Relaxed structures: YB6

A uniaxial stress strained YB6 along [111]. Positive strain is tensile. The atoms and the rest of the lattice relaxed, so that the only stress is the imposed one.

YB6 (Pm-3m), relaxed in r2SCAN (VASP):
{"group": "Pm-3m", "cell": {"a": 4.09}, "sites": [["B", "6f", 0.1988, 0.5, 0.5], ["Y", "1a", 0, 0, 0]]}

YB6 (Pm-3m), relaxed in mBEEF (VASP):
{"group": "Pm-3m", "cell": {"a": 4.088}, "sites": [["B", "6f", 0.1992, 0.5, 0.5], ["Y", "1a", 0, 0, 0]]}

YB6 (Pm-3m), +1% uniaxial strain along [111], relaxed in r2SCAN (VASP):
{"group": "R-3m", "cell": {"a": 5.762, "c": 7.155}, "sites": [["B", "18h", 0.1008, 0.2016, 0.4005], ["Y", "3a", 0, 0, 0]]}

YB6 (Pm-3m), +1% uniaxial strain along [111], relaxed in PBEsol (VASP):
{"group": "R-3m", "cell": {"a": 5.742, "c": 7.133}, "sites": [["B", "18h", 0.1009, 0.2018, 0.4004], ["Y", "3a", 0, 0, 0]]}

YB6 (Pm-3m), +1% uniaxial strain along [111], relaxed in mBEEF (VASP):
{"group": "R-3m", "cell": {"a": 5.758, "c": 7.151}, "sites": [["B", "18h", 0.1007, 0.2014, 0.4006], ["Y", "3a", 0, 0, 0]]}

YB6 (Pm-3m), +2% uniaxial strain along [111], relaxed in r2SCAN (VASP):
{"group": "R-3m", "cell": {"a": 5.738, "c": 7.226}, "sites": [["B", "18h", 0.1013, 0.2025, 0.4013], ["Y", "3a", 0, 0, 0]]}

YB6 (Pm-3m), +2% uniaxial strain along [111], relaxed in PBEsol (VASP):
{"group": "R-3m", "cell": {"a": 5.718, "c": 7.203}, "sites": [["B", "18h", 0.1013, 0.2027, 0.4013], ["Y", "3a", 0, 0, 0]]}

YB6 (Pm-3m), +2% uniaxial strain along [111], relaxed in mBEEF (VASP):
{"group": "R-3m", "cell": {"a": 5.734, "c": 7.222}, "sites": [["B", "18h", 0.1011, 0.2022, 0.4014], ["Y", "3a", 0, 0, 0]]}

YB6 (Pm-3m), +3% uniaxial strain along [111], relaxed in r2SCAN (VASP):
{"group": "R-3m", "cell": {"a": 5.715, "c": 7.297}, "sites": [["B", "18h", 0.1017, 0.2034, 0.4022], ["Y", "3a", 0, 0, 0]]}

YB6 (Pm-3m), +3% uniaxial strain along [111], relaxed in PBEsol (VASP):
{"group": "R-3m", "cell": {"a": 5.694, "c": 7.274}, "sites": [["B", "18h", 0.1018, 0.2036, 0.4022], ["Y", "3a", 0, 0, 0]]}

YB6 (Pm-3m), +3% uniaxial strain along [111], relaxed in mBEEF (VASP):
{"group": "R-3m", "cell": {"a": 5.71, "c": 7.293}, "sites": [["B", "18h", 0.1016, 0.2031, 0.4022], ["Y", "3a", 0, 0, 0]]}

YB6 (Pm-3m), +3% uniaxial strain along [111], other dimensions held, relaxed in r2SCAN (VASP):
{"group": "R-3m", "cell": {"a": 5.784, "c": 7.297}, "sites": [["B", "18h", 0.1012, 0.2024, 0.4015], ["Y", "3a", 0, 0, 0]]}

YB6 (Pm-3m), +3% uniaxial strain along [111], other dimensions held, relaxed in PBEsol (VASP):
{"group": "R-3m", "cell": {"a": 5.766, "c": 7.274}, "sites": [["B", "18h", 0.1012, 0.2025, 0.4015], ["Y", "3a", 0, 0, 0]]}

YB6 (Pm-3m), +3% uniaxial strain along [111], other dimensions held, relaxed in mBEEF (VASP):
{"group": "R-3m", "cell": {"a": 5.781, "c": 7.293}, "sites": [["B", "18h", 0.101, 0.2021, 0.4016], ["Y", "3a", 0, 0, 0]]}
